Crystal record: Ti4CN2 (P1)

This crystal was derived from Hf4CN2 (C2/m) by rearranging the C and N atoms into a pattern of space group P1, then replacing Hf by Ti.

The geometry is from r2SCAN (our DFT code, 500 eV cutoff). Single-point runs followed with the hybrid HSE06 (our DFT code). Values from PBEsol (our DFT code) follow a separate relaxation.

Computing times, on virtual CPUs of a shared AMD EPYC server
Method | k-points | One run
r2SCAN (our DFT code) | 7×7×6 | 2.5 min on 2 CPUs
r2SCAN (VASP) | 7×7×6 | not given
PBEsol (our DFT code) | 7×7×6 | 3.1 min on 1 CPU
r2SCAN+rVV10+SOC (our DFT code) | 7×7×6 | 3.5 min on 4 CPUs
HISS (our DFT code) | 7×7×6 | 2.7 min on 8 CPUs
HSE06 (our DFT code) | 7×7×6 | 2.7 min on 8 CPUs
One run is the wall time to compute the 14-atom cell from scratch, at fixed geometry with those k-points, plus any analysis of its bands, orbitals and charges, which differs between methods.

The formation energy's elemental references include diamond-cubic C. HSE06 tends to make a metal's bands too wide and its moments too large, so a GGA is often nearer to measurement. The density of states is a broadened average over interpolated bands, and can be 20% or more from the value at the Fermi level itself.

Triclinic, P1 (No. 1), with a = 5.752 Å, b = 5.816 Å, c = 5.978 Å, α = 105.4°, β = 104.2°, γ = 117.7°
C (0.001, 0.999, 0.003), (0.264, 0.736, 0.003)
N (0.496, 0.497, 0.501), (0.761, 0.234, 0.500), (0.240, 0.768, 0.500), (0.735, 0.265, 0.996)
Ti (0.967, 0.706, 0.164), (0.468, 0.210, 0.661), (0.535, 0.792, 0.341), (0.029, 0.290, 0.835), (0.544, 0.804, 0.825), (0.045, 0.304, 0.327), (0.956, 0.697, 0.671), (0.459, 0.199, 0.174)

Property | Method and value
Formation energy (eV/atom) | r2SCAN gives −1.451, PBEsol gives −1.428
Volume per atom (Å³) | r2SCAN gives 10.99, PBEsol gives 10.77
Density of states within 0.4 eV of E_F (states/eV per atom) | r2SCAN gives 0.35, HSE06 gives 0.27, PBEsol gives 0.36

It has no band gap in r2SCAN, and the states at the Fermi level are mainly Ti d. It has none in HISS or HSE06 either.

At 0 K, the machine-learned potential PET-OMAD-S finds no imaginary vibration at the zone centre.